Relaxed structures: Pb3Sn5

In Pb3Sn5, every Sn atom was replaced by Si, Ga or Ge. Each began in the structure of Pb3Sn5, and the atoms and the lattice relaxed within its symmetry.

Pb3Sn5 (C222), unstable to distortion according to a learned potential, relaxed in PBEsol (VASP):
{"group": "C222", "cell": {"a": 3.2, "b": 8.352, "c": 17.046}, "sites": [["Pb", "2d", 0, 0, 0.5], ["Pb", "4k", 0.25, 0.25, 0.6353], ["Sn", "2a", 0, 0, 0], ["Sn", "4j", 0, 0.5, 0.2377], ["Sn", "4k", 0.25, 0.25, 0.1199]]}

Pb3Sn5 (C222), unstable to distortion according to a learned potential, relaxed in LDA (CP2K):
{"group": "C222", "cell": {"a": 3.168, "b": 8.25, "c": 16.674}, "sites": [["Pb", "2d", 0, 0, 0.5], ["Pb", "4k", 0.25, 0.25, 0.6325], ["Sn", "2a", 0, 0, 0], ["Sn", "4j", 0, 0.5, 0.2409], ["Sn", "4k", 0.25, 0.25, 0.1215]]}

Pb3Si5 (C222), unstable to distortion according to a learned potential, relaxed in PBEsol (VASP):
{"group": "C222", "cell": {"a": 3.061, "b": 6.648, "c": 16.799}, "sites": [["Pb", "2d", 0, 0, 0.5], ["Pb", "4k", 0.25, 0.25, 0.6752], ["Si", "2a", 0, 0, 0], ["Si", "4j", 0, 0.5, 0.189], ["Si", "4k", 0.25, 0.25, 0.0969]]}

Pb3Si5 (C222), unstable to distortion according to a learned potential, relaxed in LDA (CP2K):
{"group": "C222", "cell": {"a": 3.018, "b": 6.618, "c": 16.499}, "sites": [["Pb", "2d", 0, 0, 0.5], ["Pb", "4k", 0.25, 0.25, 0.6733], ["Si", "2a", 0, 0, 0], ["Si", "4j", 0, 0.5, 0.1915], ["Si", "4k", 0.25, 0.25, 0.0983]]}

Pb3Ga5 (C222), unstable to distortion according to a learned potential, relaxed in PBEsol (VASP):
{"group": "C222", "cell": {"a": 3.264, "b": 10.41, "c": 10.878}, "sites": [["Ga", "2a", 0, 0, 0], ["Ga", "4j", 0, 0.5, 0.2056], ["Ga", "4k", 0.25, 0.25, 0.1001], ["Pb", "2d", 0, 0, 0.5], ["Pb", "4k", 0.25, 0.25, 0.6627]]}

Pb3Ga5 (C222), unstable to distortion according to a learned potential, relaxed in LDA (CP2K):
{"group": "C222", "cell": {"a": 3.245, "b": 10.283, "c": 10.662}, "sites": [["Ga", "2a", 0, 0, 0], ["Ga", "4j", 0, 0.5, 0.2061], ["Ga", "4k", 0.25, 0.25, 0.1005], ["Pb", "2d", 0, 0, 0.5], ["Pb", "4k", 0.25, 0.25, 0.6623]]}

Pb3Ge5 (C222), unstable to distortion according to a learned potential, relaxed in PBEsol (VASP):
{"group": "C222", "cell": {"a": 3.105, "b": 7.012, "c": 17.171}, "sites": [["Ge", "2a", 0, 0, 0], ["Ge", "4j", 0, 0.5, 0.2017], ["Ge", "4k", 0.25, 0.25, 0.1032], ["Pb", "2d", 0, 0, 0.5], ["Pb", "4k", 0.25, 0.25, 0.6641]]}

Pb3Ge5 (C222), unstable to distortion according to a learned potential, relaxed in LDA (CP2K):
{"group": "C222", "cell": {"a": 3.06, "b": 6.998, "c": 16.809}, "sites": [["Ge", "2a", 0, 0, 0], ["Ge", "4j", 0, 0.5, 0.2042], ["Ge", "4k", 0.25, 0.25, 0.1049], ["Pb", "2d", 0, 0, 0.5], ["Pb", "4k", 0.25, 0.25, 0.6623]]}

Pb3Ga5 (C222), held on the lattice of Pb3Sn5, relaxed in r2SCAN (VASP):
{"group": "C222", "cell": {"a": 3.236, "b": 8.422, "c": 17.212}, "sites": [["Ga", "2a", 0, 0, 0], ["Ga", "4j", 0, 0.5, 0.1757], ["Ga", "4k", 0.25, 0.25, 0.0917], ["Pb", "2d", 0, 0, 0.5], ["Pb", "4k", 0.25, 0.25, 0.7031]]}

Pb3Ga5 (C222), held on the lattice of Pb3Sn5, relaxed in PBEsol (VASP):
{"group": "C222", "cell": {"a": 3.2, "b": 8.352, "c": 17.045}, "sites": [["Ga", "2a", 0, 0, 0], ["Ga", "4j", 0, 0.5, 0.1797], ["Ga", "4k", 0.25, 0.25, 0.0937], ["Pb", "2d", 0, 0, 0.5], ["Pb", "4k", 0.25, 0.25, 0.6943]]}

Pb3Ga5 (C222), held on the lattice of Pb3Sn5, relaxed in LDA (CP2K):
{"group": "C222", "cell": {"a": 3.168, "b": 8.25, "c": 16.672}, "sites": [["Ga", "2a", 0, 0, 0], ["Ga", "4j", 0, 0.5, 0.1897], ["Ga", "4k", 0.25, 0.25, 0.099], ["Pb", "2d", 0, 0, 0.5], ["Pb", "4k", 0.25, 0.25, 0.6786]]}
